Relaxed structures: Ga4Se3S

The amount of Cd in Ga4Se3S was varied, by putting it in place of one Ga atom (site 2 of 4) in cells of 64 and 16 atoms. In each cell the atoms and the lattice relaxed.

Cd substituting for Ga (site 2 of 4) in Ga4Se3S (P-6m2), 3.12% Cd, spin-polarized, relaxed in r2SCAN+D3(BJ):
{"group": "P3m1", "cell": {"a": 7.46, "c": 31.501}, "sites": [["Cd", "1c", "2/3", "1/3", 0.461], ["Ga", "1b", "1/3", "2/3", 0.2166], ["Ga", "1b", "1/3", "2/3", 0.2938], ["Ga", "1b", "1/3", "2/3", 0.7065], ["Ga", "1b", "1/3", "2/3", 0.7837], ["Ga", "1c", "2/3", "1/3", 0.0387], ["Ga", "1c", "2/3", "1/3", 0.5417], ["Ga", "1c", "2/3", "1/3", 0.9616], ["Ga", "3d", 0.1615, 0.3229, 0.46], ["Ga", "3d", 0.1645, 0.329, 0.5381], ["Ga", "3d", 0.1667, 0.3334, 0.0387], ["Ga", "3d", 0.1667, 0.3334, 0.9616], ["Ga", "3d", 0.3333, 0.1666, 0.7065], ["Ga", "3d", 0.3333, 0.1667, 0.7836], ["Ga", "3d", 0.3336, 0.1668, 0.2936], ["Ga", "3d", 0.3337, 0.1669, 0.2165], ["S", "1b", "1/3", "2/3", 0.4323], ["S", "1b", "1/3", "2/3", 0.5683], ["S", "3d", 0.3158, 0.1579, 0.4271], ["S", "3d", 0.3285, 0.1643, 0.5721], ["Se", "1a", 0, 0, 0.1796], ["Se", "1a", 0, 0, 0.33], ["Se", "1a", 0, 0, 0.6698], ["Se", "1a", 0, 0, 0.8207], ["Se", "1b", "1/3", "2/3", 0.0756], ["Se", "1b", "1/3", "2/3", 0.9246], ["Se", "3d", 0, 0.5, 0.3304], ["Se", "3d", 0.0001, 0.5, 0.6698], ["Se", "3d", 0.0001, 0.5001, 0.1794], ["Se", "3d", 0.3333, 0.1667, 0.0756], ["Se", "3d", 0.3333, "1/6", 0.9247], ["Se", "3d", 0.5, 0, 0.8207]]}

Cd substituting for Ga (site 2 of 4) in Ga4Se3S (P-6m2), 3.12% Cd, spin-polarized, relaxed in rVV10:
{"group": "P3m1", "cell": {"a": 7.634, "c": 31.43}, "sites": [["Cd", "1c", "2/3", "1/3", 0.4591], ["Ga", "1b", "1/3", "2/3", 0.2156], ["Ga", "1b", "1/3", "2/3", 0.2945], ["Ga", "1b", "1/3", "2/3", 0.7058], ["Ga", "1b", "1/3", "2/3", 0.7846], ["Ga", "1c", "2/3", "1/3", 0.0395], ["Ga", "1c", "2/3", "1/3", 0.5414], ["Ga", "1c", "2/3", "1/3", 0.9607], ["Ga", "3d", 0.1618, 0.3236, 0.4596], ["Ga", "3d", 0.1645, 0.3289, 0.5394], ["Ga", "3d", 0.1667, 0.3334, 0.0395], ["Ga", "3d", 0.1667, 0.3334, 0.9607], ["Ga", "3d", 0.3332, 0.1666, 0.7058], ["Ga", "3d", 0.3333, 0.1667, 0.7846], ["Ga", "3d", 0.3336, 0.1668, 0.2942], ["Ga", "3d", 0.3339, 0.1669, 0.2154], ["S", "1b", "1/3", "2/3", 0.4308], ["S", "1b", "1/3", "2/3", 0.5702], ["S", "3d", 0.3147, 0.1573, 0.426], ["S", "3d", 0.3284, 0.1642, 0.5737], ["Se", "1a", 0, 0, 0.1776], ["Se", "1a", 0, 0, 0.3313], ["Se", "1a", 0, 0, 0.6683], ["Se", "1a", 0, 0, 0.8226], ["Se", "1b", "1/3", "2/3", 0.0773], ["Se", "1b", "1/3", "2/3", 0.9228], ["Se", "3d", 0, 0.5, 0.6683], ["Se", "3d", 0, 0.5, 0.8226], ["Se", "3d", 0.0003, 0.5002, 0.1774], ["Se", "3d", 0.3333, 0.1666, 0.0773], ["Se", "3d", 0.3333, "1/6", 0.9229], ["Se", "3d", 0.5001, 0.0001, 0.3319]]}

Cd substituting for Ga (site 2 of 4) in Ga4Se3S (P-6m2), 12.5% Cd, spin-polarized, relaxed in r2SCAN+D3(BJ):
16
Lattice="1.88 3.2563 0 -3.76 0 0 0 0 31.5025" pbc="T T T"
Ga 0 0 1.239
Se -1.88 1.085 2.388
Se 0 2.171 5.649
Ga -1.88 1.085 6.803
Ga -1.88 1.085 9.236
Se 0 2.171 10.373
S -1.88 1.085 13.279
Cd 0 0 14.434
Ga 0 0 17.04
S -1.88 1.085 18.045
Se 0 2.171 21.152
Ga -1.88 1.085 22.299
Ga -1.88 1.085 24.73
Se 0 2.171 25.881
Se -1.88 1.085 29.16
Ga 0 0 30.311

Cd substituting for Ga (site 2 of 4) in Ga4Se3S (P-6m2), 12.5% Cd, spin-polarized, relaxed in rVV10:
16
Lattice="1.9273 3.3382 0 -3.8546 0 0 0 0 31.3623" pbc="T T T"
Ga 0 0 1.261
Se -1.927 1.113 2.431
Se 0 2.225 5.55
Ga -1.927 1.113 6.729
Ga -1.927 1.113 9.212
Se 0 2.225 10.371
S -1.927 1.113 13.203
Cd 0 0 14.332
Ga 0 0 16.994
S -1.927 1.113 18.029
Se 0 2.225 21.008
Ga -1.927 1.113 22.176
Ga -1.927 1.113 24.656
Se 0 2.225 25.832
Se -1.927 1.113 28.972
Ga 0 0 30.144
